Relaxed structures: TaMoSe3Te

In TaMoSe3Te, one Mo atom in 4 was replaced by Sc or Nb. All runs used one cell of 24 atoms, in which the atoms and the lattice relaxed.

Sc substituting for Mo in TaMoSe3Te (P3m1), 1 in 4, relaxed in rVV10:
{"group": "P3m1", "cell": {"a": 7.05, "c": 13.287}, "sites": [["Mo", "3d", 0.5035, 0.007, 0.7375], ["Sc", "1a", 0, 0, 0.7273], ["Se", "1a", 0, 0, 0.1296], ["Se", "1a", 0, 0, 0.3818], ["Se", "1b", "1/3", "2/3", 0.6211], ["Se", "3d", 0.0005, 0.5002, 0.3829], ["Se", "3d", 0.0007, 0.5003, 0.1294], ["Se", "3d", 0.3459, 0.173, 0.6125], ["Ta", "1b", "1/3", "2/3", 0.2564], ["Ta", "3d", 0.3342, 0.1671, 0.256], ["Te", "1b", "1/3", "2/3", 0.8768], ["Te", "3d", 0.3392, 0.1696, 0.8842]]}

Nb substituting for Mo in TaMoSe3Te (P3m1), 1 in 4, relaxed in rVV10:
{"group": "P3m1", "cell": {"a": 7.02, "c": 13.258}, "sites": [["Mo", "3d", 0.501, 0.0019, 0.7377], ["Nb", "1a", 0, 0, 0.7356], ["Se", "1a", 0, 0, 0.127], ["Se", "1a", 0, 0, 0.3834], ["Se", "1b", "1/3", "2/3", 0.6179], ["Se", "3d", 0.3384, 0.1692, 0.6154], ["Se", "3d", 0.5001, 0.0003, 0.1286], ["Se", "3d", 0.5003, 0.0006, 0.3824], ["Ta", "1b", "1/3", "2/3", 0.2556], ["Ta", "3d", 0.3303, 0.1652, 0.2552], ["Te", "1b", "1/3", "2/3", 0.8787], ["Te", "3d", 0.3365, 0.1683, 0.8813]]}
